Relaxed structures: MoSSe

Biaxial strain was applied to MoSSe in the (0001) plane. Positive strain is tensile. The atoms and the rest of the lattice relaxed, so that the only stress is the imposed one.

MoSSe (P-6m2), +1% biaxial strain in the (0001) plane, relaxed in PBE+D3(BJ) (VASP):
{"group": "P-6m2", "cell": {"a": 3.243, "c": 12.354}, "sites": [["Mo", "1b", 0, 0, 0.5], ["Mo", "1c", "1/3", "2/3", 0], ["S", "2g", 0, 0, 0.1243], ["Se", "2h", "1/3", "2/3", 0.3633]]}

MoSSe (P-6m2), +2% biaxial strain in the (0001) plane, relaxed in PBE+D3(BJ) (VASP):
{"group": "P-6m2", "cell": {"a": 3.275, "c": 12.31}, "sites": [["Mo", "1b", 0, 0, 0.5], ["Mo", "1c", "1/3", "2/3", 0], ["S", "2g", 0, 0, 0.1239], ["Se", "2h", "1/3", "2/3", 0.3638]]}

MoSSe (P-6m2), +3% biaxial strain in the (0001) plane, relaxed in PBE+D3(BJ) (VASP):
{"group": "P-6m2", "cell": {"a": 3.307, "c": 12.268}, "sites": [["Mo", "1b", 0, 0, 0.5], ["Mo", "1c", "1/3", "2/3", 0], ["S", "2g", 0, 0, 0.1236], ["Se", "2h", "1/3", "2/3", 0.3643]]}

MoSSe (P-6m2), +3% biaxial strain in the (0001) plane, other dimensions held, relaxed in PBE+D3(BJ) (VASP):
{"group": "P-6m2", "cell": {"a": 3.307, "c": 12.398}, "sites": [["Mo", "1b", 0, 0, 0.5], ["Mo", "1c", "1/3", "2/3", 0], ["S", "2g", 0, 0, 0.1224], ["Se", "2h", "1/3", "2/3", 0.3655]]}
